Relaxed structures: BeCN2

In BeCN2, a fraction x of the Be atoms was replaced by Mg. Every composition used one cell of 16 atoms with 4 of these sites, and the atoms and the lattice relaxed.

BeCN2 (I-4m2), relaxed in PBEsol (VASP):
{"group": "I-4m2", "cell": {"a": 2.96, "c": 8.593}, "sites": [["Be", "2a", 0, 0, 0], ["C", "2c", 0, 0.5, 0.25], ["N", "4f", 0, 0.5, 0.1071]]}

MgBe3C4N8 (I222), relaxed in r2SCAN (VASP):
{"group": "I222", "cell": {"a": 4.348, "b": 8.744, "c": 8.758}, "sites": [["Be", "2d", 0, 0.5, 0], ["Be", "4h", 0, 0.2326, 0.5], ["C", "8k", 0.2232, 0.3655, 0.2416], ["Mg", "2a", 0, 0, 0], ["N", "8k", 0.21, 0.3536, 0.3803], ["N", "8k", 0.2431, 0.3802, 0.1026]]}

MgBeC2N4 (C222), relaxed in PBEsol (VASP):
{"group": "C222", "cell": {"a": 4.543, "b": 8.898, "c": 4.577}, "sites": [["Be", "2c", 0, 0.5, 0.5], ["C", "4k", 0.25, 0.25, 0.2868], ["Mg", "2a", 0, 0, 0], ["N", "8l", 0.22, 0.3873, 0.2818]]}

MgBeC2N4 (C222), relaxed in r2SCAN (VASP):
{"group": "C222", "cell": {"a": 4.541, "b": 8.889, "c": 4.579}, "sites": [["Be", "2c", 0, 0.5, 0.5], ["C", "4k", 0.25, 0.25, 0.2853], ["Mg", "2a", 0, 0, 0], ["N", "8l", 0.2208, 0.3869, 0.2806]]}

Mg3BeC4N8 (I222), relaxed in r2SCAN (VASP):
{"group": "I222", "cell": {"a": 4.649, "b": 9.178, "c": 9.454}, "sites": [["Be", "2d", 0, 0.5, 0], ["C", "8k", 0.2257, 0.258, 0.8833], ["Mg", "2b", 0, 0.5, 0.5], ["Mg", "4i", 0, 0, 0.2665], ["N", "8k", 0.2152, 0.391, 0.8941], ["N", "8k", 0.2417, 0.1255, 0.8704]]}

MgCN2 (F222), relaxed in PBEsol (VASP):
{"group": "F222", "cell": {"a": 4.856, "b": 4.862, "c": 9.461}, "sites": [["C", "4c", 0.25, 0.25, 0.25], ["Mg", "4a", 0, 0, 0], ["N", "8h", 0.25, 0.25, 0.1199]]}
